Relaxed structures: Ti5In2

In Ti5In2, every In atom was replaced by Mg, Zn, Ga or Cd. Each began in the structure of Ti5In2, and the atoms and the lattice relaxed within its symmetry.

Ti5Mg2 (C2/m), relaxed in PBEsol (Quantum ESPRESSO):
{"group": "C2/m", "cell": {"a": 9.507, "b": 4.049, "c": 6.467, "beta": 98.78}, "sites": [["Mg", "4i", 0.0671, 0.5, 0.7128], ["Ti", "2a", 0, 0, 0], ["Ti", "4i", 0.1544, 0, 0.4216], ["Ti", "4i", 0.2188, 0.5, 0.1422]]}

Ti5Zn2 (C2/m), relaxed in PBEsol (Quantum ESPRESSO):
{"group": "C2/m", "cell": {"a": 9.22, "b": 3.775, "c": 6.3, "beta": 97.31}, "sites": [["Ti", "2a", 0, 0, 0], ["Ti", "4i", 0.1438, 0, 0.4254], ["Ti", "4i", 0.2232, 0.5, 0.1427], ["Zn", "4i", 0.0687, 0.5, 0.7111]]}

Ti5Ga2 (C2/m), relaxed in PBEsol (Quantum ESPRESSO):
{"group": "C2/m", "cell": {"a": 9.296, "b": 3.715, "c": 6.415, "beta": 95.74}, "sites": [["Ga", "4i", 0.073, 0.5, 0.719], ["Ti", "2a", 0, 0, 0], ["Ti", "4i", 0.1427, 0, 0.4276], ["Ti", "4i", 0.2197, 0.5, 0.1425]]}

Ti5Cd2 (C2/m), relaxed in PBEsol (Quantum ESPRESSO):
{"group": "C2/m", "cell": {"a": 9.556, "b": 3.949, "c": 6.466, "beta": 97.46}, "sites": [["Cd", "4i", 0.0678, 0.5, 0.7117], ["Ti", "2a", 0, 0, 0], ["Ti", "4i", 0.1512, 0, 0.4201], ["Ti", "4i", 0.2194, 0.5, 0.1385]]}

Ti5Cd2 (C2/m), held on the lattice of Ti5In2, relaxed in r2SCAN (VASP):
{"group": "C2/m", "cell": {"a": 9.835, "b": 3.902, "c": 6.68, "beta": 96.13}, "sites": [["Cd", "4i", 0.0687, 0.5, 0.7126], ["Ti", "2a", 0, 0, 0], ["Ti", "4i", 0.1509, 0, 0.4216], ["Ti", "4i", 0.2194, 0.5, 0.1394]]}

Ti5Cd2 (C2/m), held on the lattice of Ti5In2, relaxed in PBEsol (Quantum ESPRESSO):
{"group": "C2/m", "cell": {"a": 9.678, "b": 3.877, "c": 6.617, "beta": 96.38}, "sites": [["Cd", "4i", 0.0686, 0.5, 0.7119], ["Ti", "2a", 0, 0, 0], ["Ti", "4i", 0.151, 0, 0.4208], ["Ti", "4i", 0.2185, 0.5, 0.1382]]}
